Computed properties of RbKMgGeO4 (I-4)

This crystal was built from K2CdGeO4 (I-4) by replacing Cd by Mg, then replacing 50% of the K by Rb in an ordered pattern.

Our DFT code relaxed the cell in r2SCAN, with our DFT code's soft PAW datasets, plane waves to 500 eV, Gaussian smearing of 0.02 eV. That geometry also served for the hybrid HSE06 (our DFT code). A copy was also relaxed with PBEsol (our DFT code) and the machine-learned potential SevenNet-l3i5.

Computing times, on virtual CPUs of a shared AMD EPYC server
Method | k-points | One run
r2SCAN (our DFT code) | 6×6×6 | 48 s on 1 CPU
PBEsol (our DFT code) | 6×6×6 | 25 s on 1 CPU
r2SCAN+D3(BJ)-ATM (our DFT code) | 6×6×6 | 26 s on 1 CPU
HSE06 (our DFT code) | 3×3×3 | 31 s on 1 CPU
DSH (VASP) | 3×3×3 | not given
HSE06+BSE (VASP) | 6×6×6 | not given
SevenNet-l3i5 | n/a | under 1 s on 1 CPU
One run is the wall time to compute the 8-atom cell from scratch, at fixed geometry with those k-points, plus any analysis of its bands, orbitals and charges, which differs between methods. One run of DSH (VASP) leaves out the run for its permittivity. The time of a method with +BSE in its name includes its semilocal bands and screening, but not the run whose gap it borrows.

The crystal is tetragonal, I-4 (No. 82), with a = 5.732 Å, c = 7.883 Å. Its sites are O 8g (0.233, 0.390, 0.129); Rb 2a (0, 0, 0); K 2d (1/2, 0, 1/4); Ge 2c (0, 1/2, 1/4); Mg 2b (0, 0, 1/2). Rb has 4 O at 2.80 Å; K has 4 O at 2.87 Å; Mg has 4 O at 1.94 Å.

At 0 K, r2SCAN finds no imaginary vibration at the zone centre, though SevenNet-l3i5 finds it unstable, with imaginary vibration in a supercell of 64 atoms (down to 40i cm⁻¹). Its r2SCAN energy of mixing from K2MgGeO4 and Rb2MgGeO4 in the I-4 structure is +11 meV/atom.

Property | Method and value
Band gap (eV) | r2SCAN gives 4.22, HSE06 gives 5.23, PBEsol gives 3.46
Formation energy (eV/atom) | r2SCAN gives −2.178, PBEsol gives −2.031, SevenNet-l3i5 gives −1.997
Volume per atom (Å³) | r2SCAN gives 16.19, PBEsol gives 16.12, SevenNet-l3i5 gives 16.89
Mean static permittivity | r2SCAN gives 10.3, PBEsol gives 11.1
Bulk modulus (GPa) | PBEsol gives 57, SevenNet-l3i5 gives 54
Harmonic-mean electron mass (m_e) | r2SCAN gives 0.407, PBEsol gives 0.394

In r2SCAN the gap is direct; the valence edge is mainly O p. The hybrid DSH in the program VASP disagrees on the band gap, giving 7.62 eV. Excitons were added by the Bethe-Salpeter equation (HSE06+BSE, in VASP), on PBEsol bands moved rigidly to the gap of HSE06. In tests, such excitons' binding energies lay up to 35% above those of published calculations. The ions are held still. In a polar crystal their screening weakens the real binding, at times severalfold if it is well under 1 eV. The equation's k-mesh and limited bands can put its refractive index 5% off, or 10% near the absorption edge. HSE06's gap is often 1 to 3 eV too narrow in a wide-gap crystal, and about 1 eV in a thin film, which puts the excitons too low by as much, and an index up to 15% too high. In HSE06+BSE, the lowest direct exciton's binding energy is 0.78 eV and the mean refractive index at 589 nm is 1.76. The binding energy counts from the smallest direct gap, and that exciton is dark or weak. The cohesive energies that follow leave out zero-point motion and spin-orbit coupling. Auxiliary-field quantum Monte Carlo (AFQMC, in our DFT code with VASP) gives a cohesive energy of 4.52 ± 0.07 eV/atom at the r2SCAN geometry, while PBEsol gives 4.67, r2SCAN gives 4.48, Hartree-Fock gives 2.81 and the RPA on Hartree-Fock's orbitals gives 4.17.